Computed properties of MgNdNi2P2 (P-3m1)

MgNdNi2P2 was modelled from MgLaNi2P2 (P-3m1) by replacing La by Nd.

How was it computed?
PBEsol: plane-wave DFT (our DFT code), gave the structure
HSE06: hybrid DFT (our DFT code), relaxed for itself

Computing times, on virtual CPUs of a shared AMD EPYC server
Method | k-points | One run
PBEsol (our DFT code) | 10×10×5 | 88 s on 1 CPU
r2SCAN (our DFT code) | 10×10×5 | 2.2 min on 1 CPU
HSE06 (our DFT code) | 8×8×4 | 2.7 min on 8 CPUs
HSE12s (our DFT code) | 8×8×4 | 2.1 min on 16 CPUs
PBEsol+DMFT (w2dynamics) | 14×14×6 | not given
One run is the wall time to compute the 6-atom cell from scratch, at fixed geometry with those k-points, plus any analysis of its bands, orbitals and charges, which differs between methods. DMFT's k-points and times are for primitive cells, which can have fewer atoms, and one run covers its bands and all the iterations of its loop.

The formation energy's elemental references include orthorhombic P. PBEsol: Without U the 4f levels lie too near the Fermi level. HSE06: An open 4f shell can settle in one of several states, which need not be the lowest. HSE06 tends to make a metal's bands too wide and its moments too large, so a GGA is often nearer to measurement. The density of states is a broadened average over interpolated bands, and can be 20% or more from the value at the Fermi level itself. The spins were started parallel, and another order may lie lower.

Where are the atoms?
{"space_group": "P-3m1 (No. 164)", "abc_angstrom": [3.906, 3.906, 6.827], "angles": [90, 90, 120], "sites": [["Mg", "1b", 0, 0, 0.5], ["P", "2d", 0.6667, 0.3333, 0.2727], ["Ni", "2d", 0.3333, 0.6667, 0.3173], ["Nd", "1a", 0, 0, 0]]}

What is known of its stability?
At 0 K, r2SCAN in our DFT code finds no imaginary vibration at the zone centre, though the machine-learned potential SevenNet-l3i5 finds it unstable, with imaginary vibration in a supercell of 48 atoms (down to 40i cm⁻¹).

What does the calculation predict?
Property | Method and value
Formation energy (eV/atom) | PBEsol gives −0.931
Spin moment per atom (μB) | PBEsol gives 0.52, HSE06 gives 0.55
Volume per atom (Å³) | PBEsol gives 15.04, HSE06 gives 15.33
Density of states at E_F (states/eV per atom) | PBEsol gives 1.00, HSE06 gives 0.32

It has no band gap in PBEsol, and the states at the Fermi level are mainly Nd f. It has none in HSE06 or HSE12s either. All-electron PBEsol in the program FLEUR disagrees on the density of states at E_F, giving 2.75 states/eV per atom. OFR2 in the program VASP has no result, as it failed a test of convergence. Dynamical mean-field theory (PBEsol+DMFT in w2dynamics; U = 8.5 eV and J = 0.93 eV on Ni d; a static U of 2 eV on P p; no 4f states) describes the paramagnet at 600 K. Such results depend on U and J, and some true Mott insulators stay metals. The paramagnet is a Fermi liquid. It has a mass enhancement of 1.2 and no large unscreened d moment.